Tetragonal Ba4Sr8Mg3In from first principles

This crystal was derived from BaCa2Mg (P4mm) by replacing Ca by Sr, then replacing 25% of the Mg by In in an ordered pattern.

r2SCAN: meta-GGA DFT (our DFT code), gave the structure
HSE06: hybrid DFT (our DFT code), at the r2SCAN geometry
PBEsol: plane-wave DFT (our DFT code), relaxed for itself
HISS+SOC: hybrid DFT (our DFT code), at the r2SCAN geometry

Computing times, on virtual CPUs of a shared AMD EPYC server
Method | k-points | One run
r2SCAN (our DFT code) | 4×4×4 | 1.8 min on 2 CPUs
r2SCAN (VASP) | 4×4×4 | not given
PBEsol (our DFT code) | 4×4×4 | 1.8 min on 1 CPU
r2SCAN+SOC (our DFT code) | 4×4×4 | 3.9 min on 8 CPUs
HSE06 (our DFT code) | 4×4×4 | 2.3 min on 12 CPUs
HISS+SOC (our DFT code) | 4×4×4 | 9.4 min on 16 CPUs
One run is the wall time to compute the 16-atom cell from scratch, at fixed geometry with those k-points, plus any analysis of its bands, orbitals and charges, which differs between methods.

HSE06 tends to make a metal's bands too wide and its moments too large, so a GGA is often nearer to measurement. HISS+SOC tends to make a metal's bands too wide and its moments too large, so a GGA is often nearer to measurement. HISS is a doubly range-separated hybrid on PBE, with exact exchange only at middle range. The density of states is a broadened average over interpolated bands, and can be 20% or more from the value at the Fermi level itself.

Property | Method and value
Formation energy (eV/atom) | r2SCAN gives −0.095, PBEsol gives −0.084
Volume per atom (Å³) | r2SCAN gives 48.75, PBEsol gives 45.23
Bulk modulus (GPa) | PBEsol gives 15
Density of states within 0.4 eV of E_F (states/eV per atom) | r2SCAN gives 1.05, HSE06 gives 0.91, PBEsol gives 1.15, HISS+SOC gives 0.89
Shear modulus (GPa) | PBEsol gives 9
Debye temperature from elasticity (K) | PBEsol gives 154

It has no band gap in r2SCAN. It has none in HSE06 or HISS+SOC either.

At 0 K, PBEsol finds no imaginary vibration at the zone centre.

Tetragonal, I4mm (No. 107), with a = 8.534 Å, c = 21.420 Å
In 2a (0, 0, 0.3646)
Mg 4b (0, 1/2, 0.3649), 2a (0, 0, 0.8660)
Sr 8c (0.243, 0.243, 0.4548), 2a (0, 0, 0.6045), 4b (0, 1/2, 0.1016), 2a (0, 0, 0.0969)
Ba 8c (0.244, 0.244, 0.2622)